Crystal record: Pt7Ag6 (R-3m)

The starting structure is a calculated one from the Alexandria database (agm003212853).

Structure relaxed by r2SCAN in our DFT code. Also run on that structure: the hybrid HSE06 (our DFT code) and r2SCAN+SOC (our DFT code). Relaxed separately: PBEsol (our DFT code).

Computing times, on virtual CPUs of a shared AMD EPYC server
Method | k-points | One run
r2SCAN (our DFT code) | 7×7×7 | 96 s on 1 CPU
r2SCAN (VASP) | 7×7×7 | not given
PBEsol (our DFT code) | 7×7×7 | 71 s on 1 CPU
mBEEF (VASP) | 7×7×7 | not given
r2SCAN+SOC (our DFT code) | 7×7×7 | 70 s on 4 CPUs
HSE06 (our DFT code) | 7×7×7 | 47 s on 16 CPUs
HISS (our DFT code) | 7×7×7 | 59 s on 16 CPUs
One run is the wall time to compute the 13-atom cell from scratch, at fixed geometry with those k-points, plus any analysis of its bands, orbitals and charges, which differs between methods.

HSE06 tends to make a metal's bands too wide and its moments too large, so a GGA is often nearer to measurement. The density of states is a broadened average over interpolated bands, and can be 20% or more from the value at the Fermi level itself.

Formation energy (eV/atom): r2SCAN gives −0.020, PBEsol gives 0.050
Volume per atom (Å³): r2SCAN gives 17.06, PBEsol gives 16.64
Bulk modulus (GPa): PBEsol gives 178
Density of states within 0.4 eV of E_F (states/eV per atom): r2SCAN gives 0.44, HSE06 gives 0.36, PBEsol gives 0.48, r2SCAN+SOC gives 0.49
Highest phonon at Γ (cm⁻¹): PBEsol gives 251

It has no band gap in r2SCAN, and the states at the Fermi level are mainly Pt d. It has none in HSE06 or HISS either. With 9×9×9 k-points in place of 7×7×7, r2SCAN gives a density of states within 0.4 eV of E_F of 0.49 states/eV per atom.

At 0 K, PBEsol finds no imaginary vibration at the zone centre.

The crystal is trigonal (R-3m). Its primitive cell in fractional coordinates:
a, b, c = 5.299, 5.299, 9.622 Å; α, β, γ = 90°, 105.98°, 120°
Ag 0.3331 0.1666 0.4997
Ag 0.6669 0.8334 0.5003
Ag 0.6949 0.3474 0.0423
Ag 0.3051 0.6526 0.9577
Ag 0.9 0.45 0.35
Ag 0.1 0.55 0.65
Pt 0 0 0
Pt 0.3246 0.9097 0.2343
Pt 0.6754 0.0903 0.7657
Pt 0.3246 0.415 0.2343
Pt 0.6754 0.585 0.7657
Pt 0.8193 0.9097 0.2343
Pt 0.1807 0.0903 0.7657